Relaxed structures: BaZn3Ga

One point defect at a time was put into BaZn3Ga: Ba vacancy; Zn interstitial. The perfect cell has 25 atoms. Its lattice was held, and the atoms relaxed.

A neutral Ba vacancy in BaZn3Ga (I4mm), 25-atom cell, relaxed in r2SCAN:
{"group": "I4", "cell": {"a": 10.098, "c": 10.744}, "sites": [["Ba", "8c", 0.1054, 0.6944, 0.1015], ["Ga", "2a", 0, 0, 0.2131], ["Ga", "8c", 0.1073, 0.6972, 0.7329], ["Zn", "2a", 0, 0, 0.9853], ["Zn", "4b", 0, 0.5, 0.3514], ["Zn", "8c", 0.0861, 0.1796, 0.8392], ["Zn", "8c", 0.0902, 0.1829, 0.3517], ["Zn", "8c", 0.1043, 0.6999, 0.4723]]}

A neutral Ba vacancy in BaZn3Ga (I4mm), 25-atom cell, relaxed in PBEsol:
{"group": "I4", "cell": {"a": 10.044, "c": 10.471}, "sites": [["Ba", "8c", 0.1037, 0.6961, 0.1016], ["Ga", "2a", 0, 0, 0.2162], ["Ga", "8c", 0.1065, 0.698, 0.728], ["Zn", "2a", 0, 0, 0.9845], ["Zn", "4b", 0, 0.5, 0.3503], ["Zn", "8c", 0.0881, 0.1825, 0.8403], ["Zn", "8c", 0.0907, 0.1862, 0.354], ["Zn", "8c", 0.1058, 0.6984, 0.4736]]}

A neutral Zn interstitial in BaZn3Ga (I4mm), 25-atom cell, relaxed in r2SCAN:
26
Lattice="2.2579 6.7736 5.3719 -2.2579 -6.7736 5.3719 6.7736 -2.2579 -5.3719" pbc="T T T"
Zn 4.72 -2.352 -2.77
Zn 6.774 0.005 -2.636
Ba 4.397 -4.485 0.002
Ba 3.918 -0.255 -0.039
Ba 0.119 -0.021 0.002
Zn 6.774 0.005 -0.025
Ga 6.772 -2.23 1.246
Ga 6.776 2.24 1.246
Ga 2.279 -6.902 1.346
Ga 2.237 2.396 1.346
Ga 2.258 -2.253 1.932
Zn 4.571 1.958 2.5
Zn 6.774 0.005 2.62
Zn 2.289 -4.771 2.836
Zn 4.701 -2.354 2.777
Zn -0.185 -2.152 2.777
Zn 2.226 0.265 2.836
Zn 4.516 4.521 3.371
Zn -0.037 -4.375 4.017
Zn 4.553 -0.132 4.017
Zn 4.504 -4.544 4.082
Zn 0.012 0.038 4.082
Ba 2.856 2.523 5.333
Ba 2.258 -2.253 5.393
Zn 2.203 0.309 7.872
Zn -0.204 -2.154 7.974

A neutral Zn interstitial in BaZn3Ga (I4mm), 25-atom cell, relaxed in PBEsol:
26
Lattice="2.2458 6.7374 5.2357 -2.2458 -6.7374 5.2357 6.7374 -2.2458 -5.2357" pbc="T T T"
Zn 4.679 -2.317 -2.689
Zn 6.738 0.005 -2.599
Ba 4.369 -4.45 -0.001
Ba 3.915 -0.231 -0.021
Ba 0.122 -0.032 -0.001
Zn 6.737 0.005 -0.037
Ga 6.732 2.245 1.223
Ga 2.278 -6.858 1.283
Ga 2.214 2.376 1.283
Ga 2.246 -2.241 1.819
Zn 4.528 1.974 2.443
Zn 6.737 0.005 2.575
Zn 4.662 -2.326 2.7
Zn -0.171 -2.156 2.7
Zn 2.27 -4.733 2.768
Zn 2.222 0.251 2.768
Zn 4.491 4.496 3.363
Zn -0.04 -4.36 3.922
Zn 4.531 -0.122 3.922
Zn 4.475 -4.504 3.966
Zn 0.016 0.023 3.965
Ba 2.822 2.486 5.215
Ba 2.246 -2.241 5.262
Ga 0.006 0.01 6.459
Zn 2.21 0.281 7.679
Zn -0.188 -2.165 7.783
